Crystal record: ZrIrAl2 (Cmcm)

ZrIrAl2 was built from ZrIrGa2 (Cmcm) by replacing Ga by Al.

How was it computed?
Structure relaxed by r2SCAN in the program VASP. Also run on that structure: TASK (VASP). Relaxed separately: PBEsol (GPAW) and the machine-learned potential SevenNet-l3i5.

Computing times, on virtual CPUs of a shared Intel Xeon server
Method | k-points | One run
r2SCAN (VASP) | 10×10×6 | not given
r2SCAN (GPAW) | 10×10×6 | 6.8 min on 8 CPUs
PBEsol (GPAW) | 10×10×6 | 3 min on 6 CPUs
TASK (VASP) | 10×10×6 | not given
SevenNet-l3i5 | n/a | under 1 s on 1 CPU
One run is the wall time to compute the 8-atom cell from scratch, at fixed geometry with those k-points, plus any analysis of its bands, orbitals and charges, which differs between methods.

TASK is a meta-GGA for band gaps, whose exchange depends strongly on the kinetic energy density, with LDA correlation. The density of states is a broadened average over interpolated bands, and can be 20% or more from the value at the Fermi level itself.

Where are the atoms?
The crystal is orthorhombic (Cmcm). Its primitive cell in POSCAR format:
ZrIrAl2
1.0
2.0816 -4.8611 0
2.0816 4.8611 0
0 0 6.7252
Al Zr Ir
4 2 2
Direct
0.6395 0.3605 0.0516
0.3605 0.6395 0.9484
0.3605 0.6395 0.5516
0.6395 0.3605 0.4484
0.925 0.075 0.25
0.075 0.925 0.75
0.2083 0.7917 0.25
0.7917 0.2083 0.75

What does the calculation predict?
Property | r2SCAN | PBEsol | SevenNet-l3i5 | TASK
Formation energy (eV/atom) | −0.903 | −0.782 | −0.855 | n/a
Volume per atom (Å³) | 17.01 | 16.79 | 17.10 | n/a
Bulk modulus (GPa) | n/a | n/a | 140 | n/a
Density of states within 0.4 eV of E_F (states/eV per atom) | 0.47 | 0.53 | n/a | 0.42

It has no band gap in r2SCAN, and the states at the Fermi level are mainly Zr d and Ir d.

What is known of its stability?
At 0 K, SevenNet-l3i5 finds no imaginary vibration in a supercell of 64 atoms.